Relaxed structures: NiSbTe4

In NiSbTe4, every Te atom was replaced by S or Se. Each began in the structure of NiSbTe4, and the atoms and the lattice relaxed within its symmetry.

NiSbTe4 (P2/m), relaxed in PBEsol (VASP):
{"group": "P2/m", "cell": {"a": 5.256, "b": 3.988, "c": 7.43, "beta": 92.38}, "sites": [["Ni", "1a", 0, 0, 0], ["Sb", "1f", 0, 0.5, 0.5], ["Te", "2m", 0.2981, 0, 0.2898], ["Te", "2n", 0.2601, 0.5, 0.8718]]}
